Relaxed structures: HgZn2Se3

In HgZn2Se3, one Hg atom in 6 was replaced by Cd, Au or Bi. All runs used one cell of 36 atoms, in which the atoms and the lattice relaxed.

Cd substituting for Hg in HgZn2Se3 (Cc), 1 in 6, relaxed in r2SCAN:
36
Lattice="1.2317 -6.1976 6.7171 1.2315 6.198 6.7176 -9.4601 0.0005 6.7061" pbc="T T T"
Se 0.075 1.173 2.653
Hg -1.17 -1.083 3.352
Se -4.844 1.011 5.825
Se -1.056 3.258 5.848
Se -1.092 -1.172 6.009
Hg 1.23 -5.114 6.713
Zn -2.328 -3.152 6.737
Zn -5.888 -1.031 6.722
Hg -2.337 1.084 6.707
Se -2.225 -3.255 9.206
Se -6.011 -1.01 9.183
Se 1.119 -1.011 9.19
Se -5.786 2.94 9.2
Se 1.34 2.942 9.207
Se -2.446 5.186 9.189
Se -2.258 1.173 9.365
Zn -3.498 -5.168 10.084
Zn -7.054 -3.045 10.089
Zn 0.073 -3.042 10.099
Hg -3.503 -1.082 10.067
Zn -7.058 1.03 10.087
Zn 0.072 1.029 10.089
Zn -3.49 3.156 10.099
Se -7.155 1.013 12.549
Se -0.047 1.013 12.549
Se -6.953 -2.94 12.555
Se -3.399 3.241 12.567
Se -3.43 -1.16 12.729
Se -6.988 5.028 12.714
Zn -4.655 -3.153 13.449
Zn -8.221 -1.025 13.434
Zn -1.096 -1.03 13.445
Cd -4.661 1.076 13.424
Zn -8.219 3.042 13.445
Se -4.591 1.175 16.057
Hg -5.831 -1.08 16.774

Cd substituting for Hg in HgZn2Se3 (Cc), 1 in 6, relaxed in PBEsol:
36
Lattice="1.2194 -6.1556 6.6757 1.2194 6.156 6.676 -9.4038 0.0002 6.6715" pbc="T T T"
Se 0.069 1.157 2.637
Hg -1.164 -1.078 3.341
Se -4.811 1.006 5.792
Se -1.057 3.231 5.811
Se -1.092 -1.156 5.974
Hg 1.218 -5.078 6.678
Zn -2.319 -3.13 6.697
Zn -5.853 -1.023 6.683
Hg -2.326 1.079 6.675
Se -5.973 -1.005 9.13
Se 1.111 -1.007 9.133
Se -5.759 2.924 9.146
Se 1.322 2.927 9.148
Se -2.43 5.149 9.134
Se -2.221 -3.228 9.15
Se -2.253 1.157 9.31
Zn -3.479 -5.135 10.023
Zn -7.016 -3.026 10.029
Zn 0.065 -3.023 10.035
Hg -3.489 -1.076 10.017
Zn -7.016 1.022 10.029
Zn 0.067 1.021 10.026
Zn -3.475 3.133 10.038
Se -6.92 -2.926 12.48
Se -7.114 1.007 12.476
Se -0.049 1.008 12.473
Se -3.388 3.215 12.491
Se -6.954 5.001 12.639
Se -3.418 -1.147 12.654
Cd -4.64 1.07 13.349
Zn -4.636 -3.131 13.369
Zn -8.174 -1.018 13.357
Zn -1.094 -1.021 13.363
Zn -8.175 3.024 13.366
Se -4.574 1.16 15.961
Hg -5.803 -1.073 16.68

Cd substituting for Hg in HgZn2Se3 (Cc), 1 in 6, relaxed in HSE06:
36
Lattice="1.2277 -6.2161 6.7505 1.2277 6.2165 6.7508 -9.5116 0.0002 6.7543" pbc="T T T"
Se 0.064 1.159 2.653
Hg -1.177 -1.084 3.378
Se -4.857 1.018 5.869
Se -1.08 3.251 5.881
Se -1.111 -1.158 6.03
Hg 1.227 -5.132 6.751
Zn -2.348 -3.155 6.773
Zn -5.923 -1.033 6.766
Hg -2.354 1.085 6.753
Se -6.035 -1.017 9.245
Se 1.127 -1.018 9.242
Se -2.454 5.198 9.245
Se -2.259 -3.248 9.258
Se -5.836 2.965 9.258
Se 1.323 2.967 9.254
Se -2.288 1.16 9.406
Zn -3.525 -5.184 10.142
Zn 0.058 -3.058 10.147
Hg -3.531 -1.083 10.132
Zn -7.104 1.033 10.148
Zn 0.058 1.032 10.141
Zn -7.1 -3.06 10.15
Zn -3.52 3.159 10.153
Se -7.012 -2.965 12.633
Se -7.197 1.019 12.627
Se -0.05 1.02 12.62
Se -3.439 3.239 12.637
Se -3.467 -1.152 12.788
Se -7.042 5.058 12.78
Zn -4.695 -3.158 13.524
Zn -8.277 -1.028 13.517
Zn -1.118 -1.033 13.516
Cd -4.701 1.077 13.507
Zn -8.275 3.058 13.523
Se -4.639 1.162 16.143
Hg -5.879 -1.081 16.877

Au substituting for Hg in HgZn2Se3 (Cc), 1 in 6, relaxed in r2SCAN:
36
Lattice="1.2322 -6.1886 6.7079 1.2301 6.1861 6.7059 -9.4153 0.0005 6.6882" pbc="T T T"
Se 0.076 1.164 2.648
Hg -1.161 -1.091 3.344
Se -4.824 1.012 5.811
Se -1.054 3.25 5.838
Se -1.082 -1.177 5.998
Hg 1.224 -5.114 6.702
Zn -2.346 -3.153 6.726
Zn -5.854 -1.039 6.71
Hg -2.324 1.072 6.698
Se -2.207 -3.249 9.189
Se -5.971 -1.008 9.165
Se 1.14 -1.013 9.173
Se -5.766 2.943 9.185
Se 1.346 2.928 9.185
Se -2.434 5.166 9.176
Se -2.251 1.161 9.351
Zn -3.479 -5.163 10.061
Zn -6.996 -3.056 10.054
Zn 0.086 -3.037 10.083
Hg -3.482 -1.091 10.111
Zn -7.012 1.025 10.081
Zn 0.076 1.018 10.065
Zn -3.481 3.137 10.108
Se -6.916 -2.945 12.521
Se -7.08 1.006 12.521
Se -0.052 1.006 12.528
Se -3.406 3.211 12.56
Se -3.447 -1.118 12.74
Se -6.95 5.016 12.681
Zn -4.622 -3.138 13.428
Zn -8.157 -1.012 13.401
Zn -1.113 -1.031 13.423
Au -4.647 1.095 13.362
Zn -8.159 3.015 13.405
Se -4.534 1.188 15.955
Hg -5.746 -1.016 16.728

Au substituting for Hg in HgZn2Se3 (Cc), 1 in 6, relaxed in PBEsol:
36
Lattice="1.2187 -6.1446 6.6671 1.2163 6.1424 6.6655 -9.3546 0.0009 6.6557" pbc="T T T"
Se 0.072 1.149 2.632
Hg -1.156 -1.083 3.332
Se -4.788 1.008 5.78
Se -1.055 3.222 5.801
Se -1.081 -1.161 5.962
Hg 1.211 -5.074 6.669
Zn -2.338 -3.129 6.681
Zn -5.811 -1.031 6.673
Hg -2.312 1.067 6.667
Se -2.203 -3.225 9.13
Se -5.93 -1.004 9.115
Se 1.13 -1.007 9.116
Se -5.736 2.928 9.132
Se 1.327 2.913 9.128
Se -2.42 5.129 9.12
Se -2.246 1.145 9.297
Zn -3.464 -5.129 10.005
Zn -6.955 -3.037 10.001
Zn 0.075 -3.016 10.02
Zn -6.967 1.017 10.026
Zn 0.071 1.01 10.004
Zn -3.464 3.117 10.048
Hg -3.462 -1.089 10.055
Se -6.88 -2.926 12.452
Se -7.026 1.004 12.454
Se -0.054 1.001 12.452
Se -3.4 3.175 12.486
Se -6.914 4.988 12.614
Se -3.44 -1.092 12.664
Zn -4.596 -3.11 13.348
Zn -8.106 -0.999 13.325
Zn -1.115 -1.022 13.34
Au -4.624 1.089 13.306
Zn -8.114 2.994 13.33
Se -4.523 1.169 15.861
Hg -5.723 -1.016 16.647

Au substituting for Hg in HgZn2Se3 (Cc), 1 in 6, relaxed in HSE06:
36
Lattice="1.2885 -6.2479 6.7467 1.2799 6.2421 6.7429 -9.3609 0.0045 6.6415" pbc="T T T"
Se 0.066 1.161 2.637
Hg -1.108 -1.121 3.355
Se -4.738 1.025 5.815
Se -1.011 3.272 5.858
Se -1.041 -1.175 6.008
Hg 1.233 -5.159 6.739
Zn -5.825 -1.002 6.697
Hg -2.244 1.086 6.73
Zn -2.307 -3.17 6.758
Se -2.137 -3.238 9.237
Se -5.89 -1.009 9.162
Se 1.235 -1.015 9.208
Se -5.713 2.984 9.176
Se 1.425 2.956 9.216
Se -2.337 5.194 9.23
Se -2.188 1.163 9.382
Zn -6.898 -3.096 10.003
Zn -6.966 1.041 10.038
Zn -3.345 -5.213 10.098
Zn 0.176 -3.056 10.122
Hg -3.422 -1.076 10.14
Zn 0.156 1.027 10.11
Zn -3.429 3.155 10.136
Se -6.83 -3.008 12.495
Se -6.94 1.021 12.486
Se 0.022 1.017 12.591
Se -3.358 3.252 12.63
Se -6.866 5.107 12.648
Se -3.376 -1.158 12.786
Zn -4.54 -3.204 13.444
Zn -8.033 -1.022 13.365
Au -4.489 1.08 13.383
Zn -8.03 3.055 13.367
Zn -1.017 -1.051 13.502
Se -4.344 1.176 15.967
Hg -5.613 -1.023 16.734

Bi substituting for Hg in HgZn2Se3 (Cc), 1 in 6, relaxed in r2SCAN:
36
Lattice="1.2508 -6.2832 6.7294 1.2607 6.2386 6.6866 -9.5282 -0.0309 6.6752" pbc="T T T"
Se 0.041 1.182 2.614
Hg -1.156 -1.086 3.387
Se -4.896 0.989 5.793
Se -1.032 3.25 5.851
Se -1.084 -1.197 6.039
Hg 1.243 -5.208 6.68
Hg -2.385 1.083 6.707
Zn -2.255 -3.197 6.786
Zn 1.229 -1.146 6.778
Zn -5.959 -1.004 6.757
Zn 1.242 3.1 6.777
Se -2.229 -3.303 9.239
Se -6.076 -1.052 9.209
Se 1.151 -1.062 9.227
Se -5.827 2.92 9.245
Se 1.373 2.942 9.228
Se -2.414 5.233 9.169
Se -2.276 1.161 9.379
Zn -7.076 -3.158 10.048
Zn -7.175 1.006 10.044
Zn -3.537 -5.239 10.05
Zn 0.091 -3.104 10.113
Hg -3.544 -1.107 10.057
Zn 0.078 1.007 10.056
Zn -3.477 3.201 10.05
Se -6.972 -3.044 12.536
Se -7.432 0.949 12.505
Se -0.031 0.979 12.529
Se -3.26 3.463 12.524
Se -3.297 -1.485 12.738
Se -7.006 5.012 12.664
Bi -4.631 0.999 12.832
Zn -4.71 -3.331 13.517
Zn -0.983 -1.097 13.461
Se -4.575 1.129 15.871
Hg -5.816 -1.075 16.715

Bi substituting for Hg in HgZn2Se3 (Cc), 1 in 6, relaxed in PBEsol:
36
Lattice="1.2369 -6.2415 6.6859 1.2544 6.1881 6.6333 -9.471 -0.0418 6.6307" pbc="T T T"
Se 0.034 1.165 2.595
Hg -1.15 -1.079 3.373
Se -4.859 0.973 5.741
Se -1.025 3.212 5.803
Se -1.082 -1.184 5.999
Hg 1.23 -5.171 6.643
Zn 1.224 -1.151 6.728
Zn -5.923 -1 6.71
Hg -2.373 1.074 6.664
Zn 1.24 3.08 6.719
Zn -2.242 -3.176 6.753
Se -6.045 -1.063 9.145
Se -2.389 5.186 9.104
Se -2.241 -3.255 9.191
Se 1.147 -1.067 9.162
Se -5.793 2.881 9.188
Se 1.357 2.921 9.155
Se -2.268 1.134 9.31
Zn -3.521 -5.203 9.968
Zn -7.041 -3.162 9.962
Zn 0.071 -3.088 10.039
Hg -3.556 -1.077 10.048
Zn -7.137 0.979 9.978
Zn 0.076 0.992 9.976
Zn -3.454 3.166 9.975
Se -6.934 -3.05 12.437
Se -7.389 0.923 12.421
Se -0.026 0.967 12.436
Se -3.231 3.434 12.431
Se -6.962 4.972 12.559
Se -3.274 -1.501 12.683
Bi -4.593 0.976 12.722
Zn -4.698 -3.335 13.433
Zn -0.961 -1.094 13.369
Se -4.552 1.089 15.712
Hg -5.784 -1.087 16.591

Bi substituting for Hg in HgZn2Se3 (Cc), 1 in 6, relaxed in HSE06:
36
Lattice="1.2439 -6.2929 6.7584 1.2482 6.2685 6.7353 -9.5793 -0.0158 6.7371" pbc="T T T"
Se 0.035 1.169 2.632
Hg -1.17 -1.091 3.408
Se -4.907 1.014 5.853
Se -1.071 3.257 5.898
Se -1.11 -1.168 6.06
Hg 1.239 -5.212 6.733
Zn -2.276 -3.189 6.814
Zn 1.216 -1.13 6.817
Zn -5.995 -0.987 6.811
Hg -2.401 1.091 6.771
Zn 1.223 3.131 6.818
Se -2.437 5.258 9.239
Se -2.255 -3.303 9.284
Se 1.151 -1.052 9.284
Se -6.09 -1.04 9.284
Se -5.879 2.964 9.307
Se 1.346 2.982 9.286
Se -2.313 1.156 9.439
Zn -3.571 -5.248 10.12
Zn -7.126 -3.148 10.13
Hg -3.556 -1.121 10.102
Zn -7.209 1.025 10.121
Zn 0.06 1.022 10.124
Zn -3.517 3.211 10.119
Zn 0.079 -3.107 10.17
Se -7.045 -3.04 12.632
Se -7.476 0.988 12.599
Se -0.039 1.006 12.614
Se -3.312 3.489 12.602
Se -3.352 -1.432 12.777
Se -7.075 5.077 12.761
Bi -4.686 1.043 12.974
Zn -1.025 -1.076 13.54
Zn -4.754 -3.301 13.588
Se -4.644 1.144 15.998
Hg -5.873 -1.068 16.845
